Relaxed structures: Mo2O3S3

In Mo2O3S3, every Mo atom was replaced by Cr or W. Each began in the structure of Mo2O3S3, and the atoms and the lattice relaxed within its symmetry.

Cr2O3S3 (C2/m), held on the lattice of Mo2O3S3, relaxed in PBEsol (VASP) (doubtful):
{"group": "C2/m", "cell": {"a": 8.463, "b": 9.337, "c": 3.761, "beta": 90.04}, "sites": [["Cr", "4i", 0.2041, 0.5, 0.0678], ["O", "2b", 0, 0.5, 0], ["O", "4i", 0.2112, 0.5, 0.5008], ["S", "2a", 0, 0, 0], ["S", "4e", 0.25, 0.25, 0]]}
